Relaxed structures: Ba2Au3Sb3O8

In Ba2Au3Sb3O8, every Ba atom was replaced by Sr or Pb. Each began in the structure of Ba2Au3Sb3O8, and the atoms and the lattice relaxed within its symmetry.

Sr2Au3Sb3O8 (R32), held on the lattice of Ba2Au3Sb3O8, relaxed in PBE (VASP):
{"group": "R32", "cell": {"a": 9.068, "c": 11.227}, "sites": [["Au", "9e", 0, 0.7508, 0.5], ["O", "3a", 0, 0, 0], ["O", "3b", 0, 0, 0.5], ["O", "9d", 0, 0.4896, 0], ["O", "9e", 0, 0.4987, 0.5], ["Sb", "9d", 0, 0.2521, 0], ["Sr", "6c", 0, 0, 0.2631]]}
